Orthorhombic Sc4Cu3Ag3 from first principles

This crystal was modelled from Sc2Ag3 (I4/mmm) by replacing 50% of the Ag by Cu in an ordered pattern.

r2SCAN: meta-GGA DFT, gave the structure
HSE06: hybrid DFT, relaxed for itself
PBEsol: plane-wave DFT, relaxed for itself

Computing times, on virtual CPUs of a shared Intel Xeon server
Method | k-points | One run
r2SCAN | 7×7×7 | 3.6 min on 1 CPU
PBEsol | 7×7×7 | 2.3 min on 1 CPU
r2SCAN+SOC | 7×7×7 | 5 min on 4 CPUs
HSE06 | 7×7×7 | 2.9 min on 12 CPUs
HISS | 7×7×7 | 3 min on 12 CPUs
One run is the wall time to compute the 10-atom cell from scratch, at fixed geometry with those k-points, plus any analysis of its bands, orbitals and charges, which differs between methods.

HSE06 tends to make a metal's bands too wide and its moments too large, so a GGA is often nearer to measurement. The density of states is a broadened average over interpolated bands, and can be 20% or more from the value at the Fermi level itself.

The crystal is orthorhombic (Amm2). Its primitive cell in extended XYZ format, in Å:
10
Lattice="-3.3726 3.3726 0 -3.3727 -3.3727 0 -1.6864 -1.6864 7.6888" pbc="T T T"
Sc -3.373 -3.373 6.018
Sc -3.373 0 6.023
Sc -5.059 -1.686 1.609
Sc -1.686 -1.686 1.611
Cu -1.686 -1.686 7.649
Cu -5.059 -1.686 4.56
Cu -1.686 -1.686 4.587
Ag -5.059 -1.686 7.655
Ag -3.373 -3.373 3.202
Ag -3.373 0 3.218

Property | r2SCAN | HSE06 | PBEsol
Formation energy (eV/atom) | −0.234 | −0.245 | −0.247
Volume per atom (Å³) | 17.49 | 17.88 | 17.04
Bulk modulus (GPa) | 98 | n/a | 102
Density of states within 0.4 eV of E_F (states/eV per atom) | 0.61 | 0.48 | 0.67
Shear modulus (GPa) | 36 | n/a | 34
Debye temperature from elasticity (K) | 300 | n/a | 292

It has no band gap in r2SCAN. It has none in HSE06 or HISS either.

At 0 K, PBEsol finds no imaginary vibration at the zone centre. Its r2SCAN energy of mixing from Sc2Ag3 and Sc2Cu3 in the I4/mmm structure is +30 meV/atom.